Computed properties of CaInFeF6 (P312)

CaInFeF6 was derived from CaInVF6 (P312) by replacing V by Fe. Relaxed with PBEsol (VASP) in place of PBEsol (our DFT code), this cell has proportions that differ by 2%, so its geometry is uncertain.

Method
Our DFT code relaxed the cell in PBEsol, with our DFT code's soft PAW datasets, plane waves to 420 eV, Gaussian smearing of 0.1 eV. A copy was also relaxed with the hybrid HSE06 (our DFT code) and the machine-learned potential SevenNet-l3i5.

Computing times, on virtual CPUs of a shared Intel Xeon server
Method | k-points | One run
PBEsol (our DFT code) | 7×7×6 | 3.2 min on 1 CPU
r2SCAN (our DFT code) | 7×7×6 | 2.7 min on 1 CPU
r2SCANh (our DFT code) | 3×3×3 | 2.5 min on 2 CPUs
HSE06 (our DFT code) | 7×7×6 | 2.3 min on 12 CPUs
HSE06 (VASP) | 6×6×6 | not given
SevenNet-l3i5 | n/a | under 1 s on 1 CPU
PBEsol+DMFT (w2dynamics) | 6×8×8 | not given
One run is the wall time to compute the 9-atom cell from scratch, at fixed geometry with those k-points, plus any analysis of its bands, orbitals and charges, which differs between methods. HSE06 (VASP) takes its exact exchange from every second k-point along each axis. Semilocal runs correct the energies, forces and stresses of r2SCANh (our DFT code) for a coarse k-mesh, and a single run's time leaves them out. DMFT's k-points and times are for primitive cells, which can have fewer atoms, and one run covers its bands and all the iterations of its loop.

Bulk CaInFeF6 was computed with parallel spins. At its relaxed geometry under PBEsol, the lower of two antiparallel starts ends within 15 meV per magnetic atom, so the true order is left open.

Structure
data_CaInFeF6
_symmetry_space_group_name_H-M 'P312'
_symmetry_Int_Tables_number 149
_cell_length_a 5.693
_cell_length_b 5.693
_cell_length_c 5.493
_cell_angle_alpha 90
_cell_angle_beta 90
_cell_angle_gamma 120
loop_
_atom_site_label
_atom_site_fract_x
_atom_site_fract_y
_atom_site_fract_z
F1 0.3711 0.3097 0.1994
Ca1 0 0 0
Fe1 0.6667 0.3333 0
In1 0.3333 0.6667 0.5

Properties
Property | PBEsol | HSE06 | SevenNet-l3i5
Band gap (eV) | 0.53 | 3.17 | n/a
Formation energy (eV/atom) | −2.587 | −2.901 | n/a
Spin moment per atom (μB) | 0.56 | 0.56 | n/a
Volume per atom (Å³) | 17.13 | 18.38 | 18.40
Bulk modulus (GPa) | 29 | n/a | 27
Harmonic-mean hole mass (m_e) | 1.38 | 1.71 | n/a

In PBEsol the valence edge is mainly In s and F p; the conduction edge is mainly Fe d. In VASP, PBEsol gives a band gap of 0.30 eV. SOGGA11 in the program VASP has no result, as it relaxes the parent to another structure. Dynamical mean-field theory (PBEsol+DMFT in w2dynamics; U = 7.2 eV and J = 0.82 eV on Fe d; a static U of 12 eV on F p) describes the paramagnet at 600 K. Such results depend on U and J, and a gap is typically 0.6 eV off. The paramagnet is an insulator, whose states are 0% Fe d just below the gap and 98% just above. It has a gap of about 3.9 eV and unscreened d moments of up to 4.8 μB.

Stability
At 0 K, PBEsol finds no imaginary vibration at the zone centre.